Relaxed structures: Ir5InAl4

In Ir5InAl4, one In atom in 4 was replaced by Cd or Tl. All runs used one cell of 40 atoms, in which the atoms and the lattice relaxed.

Cd substituting for In in Ir5InAl4 (P4/mmm), 1 in 4, relaxed in r2SCAN:
{"group": "I4/mmm", "cell": {"a": 5.974, "c": 31.588}, "sites": [["Al", "4e", 0, 0, 0.1058], ["Al", "4e", 0, 0, 0.202], ["Al", "4e", 0, 0, 0.298], ["Al", "4e", 0, 0, 0.3948], ["Al", "8g", 0, 0.5, 0.1057], ["Al", "8g", 0, 0.5, 0.202], ["Cd", "2b", 0, 0, 0.5], ["In", "2a", 0, 0, 0], ["In", "4c", 0, 0.5, 0], ["Ir", "8f", 0.25, 0.25, 0.25], ["Ir", "16m", 0.2488, 0.2488, 0.0614], ["Ir", "16m", 0.2498, 0.2498, 0.3443]]}

Cd substituting for In in Ir5InAl4 (P4/mmm), 1 in 4, relaxed in PBEsol:
{"group": "I4/mmm", "cell": {"a": 5.959, "c": 31.544}, "sites": [["Al", "4e", 0, 0, 0.1056], ["Al", "4e", 0, 0, 0.202], ["Al", "4e", 0, 0, 0.298], ["Al", "4e", 0, 0, 0.3949], ["Al", "8g", 0, 0.5, 0.1056], ["Al", "8g", 0, 0.5, 0.202], ["Cd", "2b", 0, 0, 0.5], ["In", "2a", 0, 0, 0], ["In", "4c", 0, 0.5, 0], ["Ir", "8f", 0.25, 0.25, 0.25], ["Ir", "16m", 0.2491, 0.2491, 0.0611], ["Ir", "16m", 0.2498, 0.2498, 0.3445]]}

Tl substituting for In in Ir5InAl4 (P4/mmm), 1 in 4, relaxed in r2SCAN:
{"group": "I4/mmm", "cell": {"a": 5.965, "c": 31.846}, "sites": [["Al", "4e", 0, 0, 0.1066], ["Al", "4e", 0, 0, 0.2023], ["Al", "4e", 0, 0, 0.2976], ["Al", "4e", 0, 0, 0.3934], ["Al", "8g", 0, 0.5, 0.1066], ["Al", "8g", 0, 0.5, 0.2023], ["In", "2a", 0, 0, 0], ["In", "4c", 0, 0.5, 0], ["Ir", "8f", 0.25, 0.25, 0.25], ["Ir", "16m", 0.2491, 0.2491, 0.0622], ["Ir", "16m", 0.25, 0.25, 0.3438], ["Tl", "2b", 0, 0, 0.5]]}

Tl substituting for In in Ir5InAl4 (P4/mmm), 1 in 4, relaxed in PBEsol:
{"group": "I4/mmm", "cell": {"a": 5.952, "c": 31.788}, "sites": [["Al", "4e", 0, 0, 0.1064], ["Al", "4e", 0, 0, 0.2023], ["Al", "4e", 0, 0, 0.2977], ["Al", "4e", 0, 0, 0.3937], ["Al", "8g", 0, 0.5, 0.1064], ["Al", "8g", 0, 0.5, 0.2023], ["In", "2a", 0, 0, 0], ["In", "4c", 0, 0.5, 0], ["Ir", "8f", 0.25, 0.25, 0.25], ["Ir", "16m", 0.2491, 0.2491, 0.0618], ["Ir", "16m", 0.2499, 0.2499, 0.344], ["Tl", "2b", 0, 0, 0.5]]}
